AgZnGaS3 (Cm)

The starting structure is a calculated one, made by putting other elements into a structure from the Materials Project or the Crystallography Open Database and relaxing it with the learned potential PET-OMat.

Our DFT code relaxed the cell in HSE06, with our DFT code's soft PAW datasets, plane waves to 420 eV, Gaussian smearing of 0.02 eV. That geometry also served for G0W0@HSE06 (VASP). A copy was also relaxed with r2SCAN (our DFT code).

Computing times, on virtual CPUs of a shared AMD EPYC server
Method | k-points | One run
HSE06 (our DFT code) | 7×5×7 | 59 s on 4 CPUs
r2SCAN (our DFT code) | 7×5×7 | 62 s on 1 CPU
r2SCAN+D4 (VASP) | 7×5×7 | not given
sX-LDA (VASP) | 4×3×4 | not given
G0W0@HSE06 (VASP) | 4×3×4 | not given
evGW0@r2SCAN (VASP) | 3×2×3 | not given
One run is the wall time to compute the 6-atom cell from scratch, at fixed geometry with those k-points, plus any analysis of its bands, orbitals and charges, which differs between methods.

The G0W0@HSE06 gap is rough, as its basis and k-mesh aren't fully converged. The formation energy's elemental references include the S8 molecule.

Method | Band gap (eV) | Formation energy (eV/atom) | Volume per atom (Å³) | Harmonic-mean electron mass (m_e)
HSE06 | 1.88 | −0.732 | 21.17 | n/a
G0W0@HSE06 | 2.31 | n/a | n/a | n/a
r2SCAN | 1.27 | −0.747 | 20.86 | 0.187

In HSE06 the gap is nearly direct. The self-consistent evGW0@r2SCAN in the program VASP gives a band gap of 2.14 eV. Local-orbital optB88-vdW in the program SIESTA disagrees on the band gap, giving 0.62 eV. vdW-DF3-opt1 typically makes a semiconductor's gap 1.2 eV too narrow. VdW-DF3-opt1 in the program Quantum ESPRESSO disagrees on the band gap, giving 0.65 eV.

At 0 K, HSE06 finds no imaginary vibration at the zone centre.

{"space_group": "Cm (No. 8)", "abc_angstrom": [12.993, 3.82, 5.688], "angles": [90, 115.88, 90], "sites": [["S", "2a", 0.1776, 0, 0.4426], ["S", "2a", 0.4995, 0, 0.7017], ["S", "2a", 0.8182, 0, 0.0683], ["Zn", "2a", 0.3327, 0, 0.3189], ["Ga", "2a", 0.6641, 0, 0.6679], ["Ag", "2a", 0.0001, 0, 0.0012]]}